Relaxed structures: In2Se3S2

In In2Se3S2, every In atom was replaced by Al or Ga. Each began in the structure of In2Se3S2, and the atoms and the lattice relaxed within its symmetry.

In2Se3S2 (Cm), unstable to distortion according to a learned potential, relaxed in rev-vdW-DF2 (VASP):
{"group": "Cm", "cell": {"a": 12.445, "b": 3.851, "c": 9.026, "beta": 123.57}, "sites": [["In", "2a", 0.1091, 0.5, 0.3865], ["In", "2a", 0.3908, 0, 0.6197], ["S", "2a", 0.1762, 0, 0.604], ["S", "2a", 0.499, 0.5, 0.0012], ["Se", "2a", 0.1033, 0.5, 0.9229], ["Se", "2a", 0.3254, 0.5, 0.384], ["Se", "2a", 0.3963, 0, 0.0817]]}

Al2Se3S2 (Cm), unstable to distortion according to a learned potential, relaxed in r2SCAN+D3(BJ) (VASP):
{"group": "Cm", "cell": {"a": 12.61, "b": 3.662, "c": 8.815, "beta": 126.59}, "sites": [["Al", "2a", 0.1277, 0.5, 0.3967], ["Al", "2a", 0.3721, 0, 0.6091], ["S", "2a", 0.1809, 0, 0.5893], ["S", "2a", 0.4987, 0.5, 0.0012], ["Se", "2a", 0.0829, 0.5, 0.8934], ["Se", "2a", 0.3217, 0.5, 0.3983], ["Se", "2a", 0.416, 0, 0.112]]}

Al2Se3S2 (Cm), unstable to distortion according to a learned potential, relaxed in rev-vdW-DF2 (VASP):
{"group": "Cm", "cell": {"a": 12.56, "b": 3.683, "c": 8.764, "beta": 126.41}, "sites": [["Al", "2a", 0.1261, 0.5, 0.3885], ["Al", "2a", 0.3743, 0, 0.6048], ["S", "2a", 0.0012, 0, 0.9991], ["S", "2a", 0.3195, 0.5, 0.4079], ["Se", "2a", 0.0893, 0.5, 0.8921], ["Se", "2a", 0.1782, 0, 0.6045], ["Se", "2a", 0.4114, 0, 0.1031]]}

Ga2Se3S2 (Cm), unstable to distortion according to a learned potential, relaxed in r2SCAN+D3(BJ) (VASP):
{"group": "Cm", "cell": {"a": 12.322, "b": 3.668, "c": 8.943, "beta": 125.84}, "sites": [["Ga", "2a", 0.1212, 0.5, 0.3929], ["Ga", "2a", 0.3783, 0, 0.6026], ["S", "2a", 0.0016, 0, 0.998], ["S", "2a", 0.3192, 0.5, 0.4072], ["Se", "2a", 0.0865, 0.5, 0.8905], ["Se", "2a", 0.1779, 0, 0.605], ["Se", "2a", 0.4154, 0, 0.1037]]}

Ga2Se3S2 (Cm), unstable to distortion according to a learned potential, relaxed in rev-vdW-DF2 (VASP):
{"group": "Cm", "cell": {"a": 12.262, "b": 3.698, "c": 8.899, "beta": 125.6}, "sites": [["Ga", "2a", 0.1196, 0.5, 0.3933], ["Ga", "2a", 0.3797, 0, 0.6019], ["S", "2a", 0.0016, 0, 0.998], ["S", "2a", 0.3185, 0.5, 0.4028], ["Se", "2a", 0.0911, 0.5, 0.8934], ["Se", "2a", 0.1788, 0, 0.61], ["Se", "2a", 0.4106, 0, 0.1007]]}

Al2Se3S2 (Cm), held on the lattice of In2Se3S2, relaxed in r2SCAN+D3(BJ) (VASP):
{"group": "Cm", "cell": {"a": 12.53, "b": 3.826, "c": 9.081, "beta": 123.75}, "sites": [["Al", "2a", 0.1308, 0.5, 0.3958], ["Al", "2a", 0.3687, 0, 0.6009], ["S", "2a", 0.0019, 0, 0.9968], ["S", "2a", 0.3263, 0.5, 0.4269], ["Se", "2a", 0.0694, 0.5, 0.8707], ["Se", "2a", 0.1693, 0, 0.5875], ["Se", "2a", 0.4336, 0, 0.1215]]}

Al2Se3S2 (Cm), held on the lattice of In2Se3S2, relaxed in rev-vdW-DF2 (VASP):
{"group": "Cm", "cell": {"a": 12.446, "b": 3.851, "c": 9.026, "beta": 123.58}, "sites": [["Al", "2a", 0.1286, 0.5, 0.3944], ["Al", "2a", 0.3711, 0, 0.6018], ["S", "2a", 0.0018, 0, 0.9968], ["S", "2a", 0.3262, 0.5, 0.4233], ["Se", "2a", 0.0754, 0.5, 0.8746], ["Se", "2a", 0.1697, 0, 0.5915], ["Se", "2a", 0.4273, 0, 0.1176]]}
